Relaxed structures: BaCd2Sb2

In BaCd2Sb2, every Ba atom was replaced by Ca or Sr. Each began in the structure of BaCd2Sb2, and the atoms and the lattice relaxed within its symmetry.

SrCd2Sb2 (P-3m1), held on the lattice of BaCd2Sb2, relaxed in PBE (VASP):
{"group": "P-3m1", "cell": {"a": 4.872, "c": 8.156}, "sites": [["Cd", "2d", "1/3", "2/3", 0.6324], ["Sb", "2d", "1/3", "2/3", 0.2549], ["Sr", "1a", 0, 0, 0]]}
